Relaxed structures: NbW3S6Te2

One point defect at a time was put into NbW3S6Te2: S vacancy (site 2 of 6); S vacancy (site 3 of 6); S vacancy (site 4 of 6). The perfect cell has 24 atoms. Its lattice was held, and the atoms relaxed.

NbW3S6Te2 (Cm), relaxed in r2SCAN+D3(BJ):
{"group": "Cm", "cell": {"a": 26.687, "b": 3.247, "c": 5.697, "beta": 99.83}, "sites": [["Nb", "2a", 0.3636, 0.5, 0.1776], ["S", "2a", 0.0774, 0.5, 0.9482], ["S", "2a", 0.1911, 0, 0.5403], ["S", "2a", 0.1941, 0.5, 0.0406], ["S", "2a", 0.3054, 0.5, 0.4651], ["S", "2a", 0.3068, 0, 0.9557], ["S", "2a", 0.4224, 0.5, 0.5543], ["Te", "2a", 0.0618, 0, 0.4383], ["Te", "2a", 0.4427, 0, 0.0574], ["W", "2a", 0.1351, 0.5, 0.3205], ["W", "2a", 0.1353, 0, 0.8341], ["W", "2a", 0.3646, 0, 0.668]]}

NbW3S6Te2 (Cm), relaxed in rVV10:
{"group": "Cm", "cell": {"a": 26.849, "b": 3.301, "c": 5.776, "beta": 99.51}, "sites": [["Nb", "2a", 0.3637, 0.5, 0.1751], ["S", "2a", 0.0769, 0.5, 0.9517], ["S", "2a", 0.1914, 0, 0.5409], ["S", "2a", 0.1945, 0.5, 0.041], ["S", "2a", 0.305, 0.5, 0.4643], ["S", "2a", 0.3067, 0, 0.9552], ["S", "2a", 0.4229, 0.5, 0.5507], ["Te", "2a", 0.0607, 0, 0.442], ["Te", "2a", 0.4434, 0, 0.0544], ["W", "2a", 0.135, 0.5, 0.3226], ["W", "2a", 0.1352, 0, 0.8362], ["W", "2a", 0.3647, 0, 0.6661]]}

A neutral S vacancy (site 2 of 6) in NbW3S6Te2 (Cm), 24-atom cell, relaxed in r2SCAN+D3(BJ):
23
Lattice="0 6.4947 0 1.064 3.2473 -5.5972 -13.3415 -1.6237 -0.2176" pbc="T T T"
S -7.167 3.248 -5.5
S -7.144 6.495 -5.455
Te -0.489 8.118 -5.355
Te -0.502 4.871 -5.345
Nb -2.744 3.246 -4.71
Nb -2.742 6.495 -4.709
W -9.028 6.495 -3.987
W -9.029 3.248 -3.903
Te -11.114 1.633 -3.286
Te -11.114 4.863 -3.286
S -4.606 3.246 -3.127
S -4.604 6.495 -3.127
S -7.795 1.589 -2.65
S -1.583 3.246 -2.576
S -7.795 4.906 -2.65
S -1.582 6.496 -2.575
W -3.244 1.623 -1.96
W -3.242 4.871 -1.965
W -9.579 1.671 -1
W -9.579 4.825 -1.001
S -11.229 0 -0.404
S -5.09 1.624 -0.375
S -5.088 4.87 -0.378

A neutral S vacancy (site 2 of 6) in NbW3S6Te2 (Cm), 24-atom cell, relaxed in rVV10:
23
Lattice="0 6.6018 0 1.0593 3.3009 -5.6776 -13.4222 -1.6504 -0.2472" pbc="T T T"
S -7.213 3.301 -5.598
S -7.181 6.602 -5.553
Te -0.496 4.951 -5.435
Te -0.482 8.252 -5.443
Nb -2.762 3.299 -4.793
Nb -2.76 6.603 -4.792
W -9.095 6.602 -4.066
W -9.096 3.301 -3.972
Te -11.22 1.658 -3.34
Te -11.22 4.945 -3.34
S -4.649 3.3 -3.181
S -4.647 6.602 -3.181
S -7.842 1.616 -2.707
S -7.842 4.987 -2.707
S -1.579 3.299 -2.63
S -1.578 6.602 -2.629
W -3.263 1.65 -2.001
W -3.261 4.951 -2.004
W -9.647 1.704 -1.024
W -9.647 4.899 -1.024
S -11.317 0 -0.419
S -5.125 1.651 -0.387
S -5.124 4.95 -0.39

A neutral S vacancy (site 3 of 6) in NbW3S6Te2 (Cm), 24-atom cell, relaxed in r2SCAN+D3(BJ):
23
Lattice="0 6.4947 0 1.064 3.2473 -5.5972 -13.3415 -1.6237 -0.2176" pbc="T T T"
S -7.15 3.251 -5.511
S -7.15 6.491 -5.511
Te -0.489 4.871 -5.254
Te -0.654 8.118 -5.263
Nb -2.738 3.365 -4.743
Nb -2.739 6.377 -4.743
W -9.025 3.248 -3.971
W -9.024 6.494 -3.971
Te -11.104 1.622 -3.345
Te -11.103 4.872 -3.342
S -4.586 3.204 -3.035
S -4.586 6.538 -3.035
S -7.761 1.624 -2.715
S -7.757 4.871 -2.716
S -1.598 3.213 -2.549
S -1.598 6.529 -2.549
W -3.239 4.871 -1.913
W -3.258 1.624 -1.788
W -9.569 1.624 -1.097
W -9.564 4.87 -1.096
S -11.231 -0.001 -0.483
S -11.236 3.249 -0.482
S -5.065 4.871 -0.334

A neutral S vacancy (site 3 of 6) in NbW3S6Te2 (Cm), 24-atom cell, relaxed in rVV10:
23
Lattice="0 6.6018 0 1.0593 3.3009 -5.6776 -13.4222 -1.6504 -0.2472" pbc="T T T"
S -7.185 3.305 -5.604
S -7.185 6.599 -5.604
Te -0.645 8.251 -5.366
Te -0.475 4.951 -5.35
Nb -2.771 3.422 -4.825
Nb -2.771 6.48 -4.825
W -9.084 3.302 -4.036
W -9.083 6.602 -4.036
Te -11.202 1.65 -3.396
Te -11.2 4.953 -3.393
S -4.64 3.257 -3.094
S -4.64 6.644 -3.093
S -7.798 1.651 -2.769
S -7.794 4.952 -2.769
S -1.607 3.267 -2.609
S -1.607 6.634 -2.609
W -3.269 4.951 -1.962
W -3.288 1.65 -1.835
W -9.624 1.652 -1.12
W -9.619 4.951 -1.119
S -11.308 0 -0.494
S -11.313 3.303 -0.493
S -5.109 4.951 -0.345

A neutral S vacancy (site 4 of 6) in NbW3S6Te2 (Cm), 24-atom cell, relaxed in r2SCAN+D3(BJ):
23
Lattice="0 6.4947 0 1.064 3.2473 -5.5972 -13.3415 -1.6237 -0.2176" pbc="T T T"
S -7.153 3.237 -5.522
S -7.153 6.506 -5.522
Te -0.53 4.87 -5.291
Te -0.528 8.119 -5.291
Nb -2.768 3.245 -4.652
Nb -2.767 6.496 -4.653
W -9.015 3.194 -3.955
W -9.015 6.549 -3.956
Te -11.061 4.871 -3.382
Te -11.107 1.624 -3.336
S -4.627 3.248 -3.069
S -4.626 6.493 -3.07
S -7.769 4.872 -2.718
S -1.603 3.247 -2.519
S -1.601 6.495 -2.519
W -3.262 1.623 -1.907
W -3.261 4.871 -1.907
W -9.545 1.624 -1.135
W -9.557 4.871 -1.1
S -11.21 0.031 -0.463
S -11.21 3.217 -0.463
S -5.107 1.623 -0.32
S -5.111 4.871 -0.324

A neutral S vacancy (site 4 of 6) in NbW3S6Te2 (Cm), 24-atom cell, relaxed in rVV10:
23
Lattice="0 6.6018 0 1.0593 3.3009 -5.6776 -13.4222 -1.6504 -0.2472" pbc="T T T"
S -7.19 3.292 -5.617
S -7.19 6.612 -5.617
Te -0.528 4.95 -5.382
Te -0.526 8.252 -5.382
Nb -2.791 3.299 -4.736
Nb -2.79 6.603 -4.737
W -9.076 3.242 -4.02
W -9.076 6.661 -4.02
Te -11.217 1.651 -3.393
Te -11.16 4.952 -3.433
S -4.675 3.301 -3.125
S -4.674 6.601 -3.125
S -7.807 4.952 -2.774
S -1.603 3.3 -2.575
S -1.602 6.602 -2.575
W -3.286 1.65 -1.949
W -3.284 4.951 -1.95
W -9.6 1.651 -1.171
W -9.614 4.952 -1.125
S -11.287 0.031 -0.479
S -11.287 3.271 -0.479
S -5.146 1.65 -0.333
S -5.15 4.951 -0.338
